Relaxed structures: Mg3ZnO4

In Mg3ZnO4, every Zn atom was replaced by Ge, Sn or Hg. Each began in the structure of Mg3ZnO4, and the atoms and the lattice relaxed within its symmetry.

Mg3SnO4 (Cmmm), unstable to distortion according to a learned potential, relaxed in PBE (VASP):
{"group": "Cmmm", "cell": {"a": 6.495, "b": 9.059, "c": 3.154}, "sites": [["Mg", "2b", 0, 0.5, 0], ["Mg", "4f", 0.25, 0.25, 0.5], ["O", "4h", 0.2144, 0.5, 0.5], ["O", "4i", 0, 0.2642, 0], ["Sn", "2a", 0, 0, 0]]}

Mg3SnO4 (Cmmm), held on the lattice of Mg3ZnO4, relaxed in PBE (VASP):
{"group": "Cmmm", "cell": {"a": 6.035, "b": 8.539, "c": 3.023}, "sites": [["Mg", "2b", 0, 0.5, 0], ["Mg", "4f", 0.25, 0.25, 0.5], ["O", "4h", 0.2116, 0.5, 0.5], ["O", "4i", 0, 0.2667, 0], ["Sn", "2a", 0, 0, 0]]}
